Relaxed structures: Fe2As2TeSe

In Fe2As2TeSe, every Fe atom was replaced by Ru or Os. Each began in the structure of Fe2As2TeSe, and the atoms and the lattice relaxed within its symmetry.

Fe2As2TeSe (P-1), relaxed in HSE06 (VASP):
{"group": "P-1", "cell": {"a": 5.998, "b": 6.024, "c": 6.05, "alpha": 65.81, "beta": 89.48, "gamma": 89.49}, "sites": [["As", "2i", 0.1463, 0.1476, 0.1643], ["As", "2i", 0.3603, 0.149, 0.6701], ["Fe", "2i", 0.0041, 0.2165, 0.7951], ["Fe", "2i", 0.4923, 0.2232, 0.2861], ["Se", "2i", 0.3776, 0.6578, 0.1335], ["Te", "2i", 0.1275, 0.6542, 0.6352]]}

Ru2As2TeSe (P-1), relaxed in PBEsol (Quantum ESPRESSO):
{"group": "P-1", "cell": {"a": 6.189, "b": 6.232, "c": 6.301, "alpha": 66.59, "beta": 88.96, "gamma": 88.8}, "sites": [["As", "2i", 0.1465, 0.1488, 0.1695], ["As", "2i", 0.3592, 0.1503, 0.6743], ["Ru", "2i", 0.0029, 0.217, 0.7984], ["Ru", "2i", 0.4919, 0.2236, 0.2886], ["Se", "2i", 0.3773, 0.6566, 0.1304], ["Te", "2i", 0.1274, 0.6549, 0.6321]]}

Ru2As2TeSe (P-1), relaxed in r2SCAN (VASP):
{"group": "P-1", "cell": {"a": 6.222, "b": 6.275, "c": 6.324, "alpha": 66.93, "beta": 89.15, "gamma": 89.11}, "sites": [["As", "2i", 0.144, 0.1494, 0.169], ["As", "2i", 0.3603, 0.1488, 0.6727], ["Ru", "2i", 0.0057, 0.2163, 0.796], ["Ru", "2i", 0.492, 0.222, 0.2888], ["Se", "2i", 0.3788, 0.6575, 0.1333], ["Te", "2i", 0.126, 0.6541, 0.6341]]}

Os2As2TeSe (P-1), relaxed in PBEsol (Quantum ESPRESSO):
{"group": "P-1", "cell": {"a": 6.211, "b": 6.252, "c": 6.333, "alpha": 67.05, "beta": 88.88, "gamma": 88.68}, "sites": [["As", "2i", 0.1461, 0.1495, 0.1715], ["As", "2i", 0.3578, 0.1497, 0.6748], ["Os", "2i", 0.0022, 0.2168, 0.8], ["Os", "2i", 0.4919, 0.2245, 0.2897], ["Se", "2i", 0.3783, 0.6556, 0.1271], ["Te", "2i", 0.1268, 0.6538, 0.6297]]}

Os2As2TeSe (P-1), relaxed in r2SCAN (VASP):
{"group": "P-1", "cell": {"a": 6.232, "b": 6.287, "c": 6.348, "alpha": 67.35, "beta": 89.06, "gamma": 88.98}, "sites": [["As", "2i", 0.1442, 0.15, 0.1705], ["As", "2i", 0.3581, 0.1479, 0.673], ["Os", "2i", 0.0049, 0.2164, 0.7974], ["Os", "2i", 0.492, 0.2231, 0.2898], ["Se", "2i", 0.3793, 0.6561, 0.1295], ["Te", "2i", 0.1259, 0.6529, 0.6314]]}

Ru2As2TeSe (P-1), held on the lattice of Fe2As2TeSe, relaxed in HSE06 (VASP):
{"group": "P-1", "cell": {"a": 5.998, "b": 6.024, "c": 6.051, "alpha": 65.83, "beta": 89.48, "gamma": 89.5}, "sites": [["As", "2i", 0.1438, 0.1523, 0.1747], ["As", "2i", 0.3622, 0.1538, 0.6792], ["Ru", "2i", 0.0018, 0.2187, 0.797], ["Ru", "2i", 0.4938, 0.2246, 0.2882], ["Se", "2i", 0.3783, 0.6587, 0.134], ["Te", "2i", 0.1263, 0.6557, 0.6346]]}

Ru2As2TeSe (P-1), held on the lattice of Fe2As2TeSe, relaxed in PBEsol (Quantum ESPRESSO):
{"group": "P-1", "cell": {"a": 5.936, "b": 6.032, "c": 6.079, "alpha": 65.67, "beta": 88.99, "gamma": 88.88}, "sites": [["As", "2i", 0.1456, 0.1506, 0.1742], ["As", "2i", 0.3624, 0.1546, 0.6801], ["Ru", "2i", 0.0003, 0.7814, 0.2003], ["Ru", "2i", 0.4931, 0.2252, 0.2886], ["Se", "2i", 0.3767, 0.6568, 0.1308], ["Te", "2i", 0.1275, 0.6554, 0.6322]]}

Ru2As2TeSe (P-1), held on the lattice of Fe2As2TeSe, relaxed in r2SCAN (VASP):
{"group": "P-1", "cell": {"a": 5.985, "b": 6.073, "c": 6.1, "alpha": 66.09, "beta": 89.26, "gamma": 89.23}, "sites": [["As", "2i", 0.1434, 0.1515, 0.1737], ["As", "2i", 0.3625, 0.1528, 0.6782], ["Ru", "2i", 0.0023, 0.2182, 0.7971], ["Ru", "2i", 0.4933, 0.2244, 0.2884], ["Se", "2i", 0.3777, 0.6576, 0.1335], ["Te", "2i", 0.1268, 0.6542, 0.634]]}
